Relaxed structures: BiFeAl2O6

One point defect at a time was put into BiFeAl2O6: O vacancy (3-fold site); O vacancy (4-fold site); Al vacancy (site 2 of 2). The perfect cell has 40 atoms. Its lattice was held, and the atoms relaxed.

BiFeAl2O6 (R3), spin-polarized, not the ground state, relaxed in r2SCAN:
{"group": "R3", "cell": {"a": 5.158, "c": 13.3}, "sites": [["Al", "3a", 0, 0, 0.2173], ["Al", "3a", 0, 0, 0.7222], ["Bi", "3a", 0, 0, 0.9876], ["Fe", "3a", 0, 0, 0.5114], ["O", "9b", 0.049, 0.7085, 0.7945], ["O", "9b", 0.1114, 0.3487, 0.2903]]}

BiFeAl2O6 (R3), spin-polarized, not the ground state, relaxed in PBEsol:
{"group": "R3", "cell": {"a": 5.156, "c": 13.272}, "sites": [["Al", "3a", 0, 0, 0.278], ["Al", "3a", 0, 0, 0.783], ["Bi", "3a", 0, 0, 0.0136], ["Fe", "3a", 0, 0, 0.49], ["O", "9b", 0.007, 0.626, 0.5382], ["O", "9b", 0.0157, 0.4441, 0.0426]]}

BiFeAl2O6 (R3), spin-polarized, not the ground state, relaxed in r2SCAN+rVV10:
{"group": "R3", "cell": {"a": 5.147, "c": 13.247}, "sites": [["Al", "3a", 0, 0, 0.2779], ["Al", "3a", 0, 0, 0.7828], ["Bi", "3a", 0, 0, 0.0133], ["Fe", "3a", 0, 0, 0.4892], ["O", "9b", 0.0069, 0.6246, 0.5386], ["O", "9b", 0.0152, 0.445, 0.0427]]}

A neutral O vacancy (4-fold site) in BiFeAl2O6 (R3), 40-atom cell, spin-polarized, not the ground state, relaxed in r2SCAN:
39
Lattice="-5.1582 2.9781 -4.4334 5.1582 2.9781 -4.4334 0 -5.9561 -4.4334" pbc="T T T"
Fe 2.576 -1.453 -10.953
Fe -2.557 -1.49 -10.916
Fe -0.058 2.928 -10.949
Al 0.024 -0.034 -10.388
O 1.517 -0.517 -9.423
O -0.318 1.544 -9.427
O -1.105 -1.105 -9.347
Al -2.55 -1.468 -8.091
Al 2.584 -1.488 -8.142
Al 0.002 2.996 -8.128
O 0.952 -1.857 -7.224
O -4.17 -1.762 -7.159
O 1.039 1.739 -7.188
O -1.653 2.697 -7.21
O 0.575 4.498 -7.16
O -1.555 -2.77 -7.129
O 3.592 -2.775 -7.129
O 3.115 0.025 -7.121
O -1.964 0.08 -7.076
Fe 0.007 0.057 -6.635
Al -2.746 1.528 -6.138
Al 2.526 1.491 -5.972
Al 0.004 -2.973 -5.922
O 1.556 -3.467 -4.961
O -0.348 -1.341 -5.027
O -3.72 0.453 -4.999
O 1.286 0.498 -4.985
O 4.057 1.011 -5.009
O -2.831 2.975 -5.008
O 2.223 3.053 -5.038
O -1.159 -4.029 -4.935
Bi 2.615 -1.442 -4.712
Bi -2.589 -1.47 -4.621
Bi 0.028 2.959 -4.504
Al 0.103 -0.085 -3.633
O -1.607 -0.103 -2.92
O 0.974 -1.366 -2.775
O 0.609 1.455 -2.675
Bi 0.029 0.011 -0.108

A neutral O vacancy (4-fold site) in BiFeAl2O6 (R3), 40-atom cell, spin-polarized, not the ground state, relaxed in PBEsol:
39
Lattice="-5.1555 2.9765 -4.4242 5.1555 2.9765 -4.4242 0 -5.9531 -4.4242" pbc="T T T"
Fe -2.559 -1.482 -10.908
Fe 2.572 -1.448 -10.942
Fe -0.057 2.929 -10.942
Al 0.018 -0.032 -10.37
O 1.517 -0.505 -9.398
O -0.322 1.552 -9.413
O -1.104 -1.108 -9.326
Al -2.539 -1.461 -8.075
Al 2.577 -1.493 -8.128
Al -0.003 2.994 -8.117
O 0.939 -1.823 -7.187
O 1.021 1.715 -7.172
O -1.66 2.71 -7.201
O -1.554 -2.773 -7.106
O 3.585 -2.782 -7.11
O -4.163 -1.744 -7.132
O 3.124 0.01 -7.09
O 0.579 4.494 -7.139
O -1.926 0.069 -7.035
Fe 0.027 0.033 -6.614
Al -2.722 1.528 -6.127
Al 2.545 1.518 -5.987
Al 0.002 -2.975 -5.916
O 1.562 -3.462 -4.955
O -0.351 -1.329 -5.012
O -3.715 0.454 -4.983
O 1.28 0.505 -4.98
O 4.064 1.022 -5
O -2.823 2.977 -4.986
O 2.2 3.058 -5.013
O -1.157 -4.03 -4.917
Bi 2.603 -1.419 -4.741
Bi -2.598 -1.475 -4.641
Bi 0.006 2.935 -4.525
Al 0.091 -0.092 -3.611
O -1.619 -0.145 -2.864
O 0.984 -1.382 -2.773
O 0.601 1.452 -2.66
Bi 0.041 0.011 -0.118

A neutral O vacancy (4-fold site) in BiFeAl2O6 (R3), 40-atom cell, spin-polarized, not the ground state, relaxed in r2SCAN+rVV10:
39
Lattice="-5.1474 2.9719 -4.4155 5.1474 2.9719 -4.4155 0 -5.9437 -4.4155" pbc="T T T"
Fe -2.551 -1.487 -10.881
Fe 2.566 -1.448 -10.915
Fe -0.055 2.922 -10.915
Al 0.02 -0.032 -10.346
O 1.51 -0.514 -9.38
O -0.316 1.544 -9.389
O -1.101 -1.102 -9.306
Al -2.543 -1.464 -8.059
Al 2.576 -1.486 -8.108
Al 0.002 2.991 -8.098
O 0.949 -1.852 -7.189
O 1.035 1.735 -7.158
O -1.649 2.692 -7.18
O -1.553 -2.765 -7.096
O 3.583 -2.769 -7.098
O -4.16 -1.757 -7.126
O 3.108 0.022 -7.088
O 0.573 4.489 -7.127
O -1.957 0.073 -7.04
Fe 0.009 0.058 -6.612
Al -2.731 1.522 -6.11
Al 2.529 1.495 -5.956
Al 0.004 -2.967 -5.899
O -0.345 -1.336 -5.003
O -3.708 0.455 -4.971
O 1.29 0.499 -4.962
O 4.052 1.012 -4.987
O -2.821 2.968 -4.98
O 2.216 3.049 -5.013
O -1.158 -4.018 -4.91
O 1.551 -3.462 -4.939
Bi 2.605 -1.434 -4.71
Bi -2.586 -1.47 -4.619
Bi 0.024 2.946 -4.5
Al 0.099 -0.086 -3.618
O -1.606 -0.114 -2.894
O 0.973 -1.365 -2.76
O 0.602 1.451 -2.662
Bi 0.031 0.014 -0.121

A neutral Al vacancy (site 2 of 2) in BiFeAl2O6 (R3), 40-atom cell, spin-polarized, not the ground state, relaxed in r2SCAN:
{"group": "R3", "cell": {"a": 10.316, "c": 13.3}, "sites": [["Al", "3a", 0, 0, 0.2785], ["Al", "9b", 0.0004, 0.5075, 0.786], ["Al", "9b", 0.0056, 0.5011, 0.2736], ["Bi", "3a", 0, 0, 0.9688], ["Bi", "9b", 0.1741, 0.3491, 0.3538], ["Fe", "3a", 0, 0, 0.4873], ["Fe", "9b", 0.1577, 0.3396, 0.8129], ["O", "9b", 0.0003, 0.687, 0.5379], ["O", "9b", 0.008, 0.291, 0.045], ["O", "9b", 0.0181, 0.1722, 0.209], ["O", "9b", 0.0752, 0.8758, 0.7137], ["O", "9b", 0.1409, 0.6802, 0.714], ["O", "9b", 0.1571, 0.4809, 0.2084], ["O", "9b", 0.1574, 0.1248, 0.3779], ["O", "9b", 0.1584, 0.477, 0.5379]]}

A neutral Al vacancy (site 2 of 2) in BiFeAl2O6 (R3), 40-atom cell, spin-polarized, not the ground state, relaxed in PBEsol (doubtful):
{"group": "R3", "cell": {"a": 10.311, "c": 13.272}, "sites": [["Al", "3a", 0, 0, 0.2779], ["Al", "9b", 0.0048, 0.5097, 0.7908], ["Al", "9b", 0.0071, 0.5, 0.2713], ["Bi", "3a", 0, 0, 0.9587], ["Bi", "9b", 0.1727, 0.8252, 0.3584], ["Fe", "3a", 0, 0, 0.4877], ["Fe", "9b", 0.1629, 0.346, 0.8057], ["O", "9b", 0.0046, 0.6795, 0.5363], ["O", "9b", 0.0188, 0.1717, 0.2102], ["O", "9b", 0.051, 0.3841, 0.7172], ["O", "9b", 0.0714, 0.8717, 0.7109], ["O", "9b", 0.1451, 0.6812, 0.7162], ["O", "9b", 0.146, 0.4707, 0.534], ["O", "9b", 0.1604, 0.4795, 0.2098], ["O", "9b", 0.1615, 0.1237, 0.3794]]}

A neutral Al vacancy (site 2 of 2) in BiFeAl2O6 (R3), 40-atom cell, spin-polarized, not the ground state, relaxed in r2SCAN+rVV10:
{"group": "R3", "cell": {"a": 10.295, "c": 13.247}, "sites": [["Al", "3a", 0, 0, 0.2774], ["Al", "9b", 0.0036, 0.5038, 0.2759], ["Al", "9b", 0.0061, 0.5032, 0.7855], ["Bi", "3a", 0, 0, 0.9674], ["Bi", "9b", 0.169, 0.3416, 0.3503], ["Fe", "3a", 0, 0, 0.4897], ["Fe", "9b", 0.1635, 0.3339, 0.8216], ["O", "9b", 0.019, 0.6708, 0.201], ["O", "9b", 0.0244, 0.1732, 0.2107], ["O", "9b", 0.0485, 0.3749, 0.716], ["O", "9b", 0.059, 0.859, 0.7089], ["O", "9b", 0.1482, 0.6679, 0.7041], ["O", "9b", 0.1512, 0.4786, 0.2081], ["O", "9b", 0.1616, 0.1203, 0.3789], ["O", "9b", 0.1746, 0.4879, 0.5425]]}
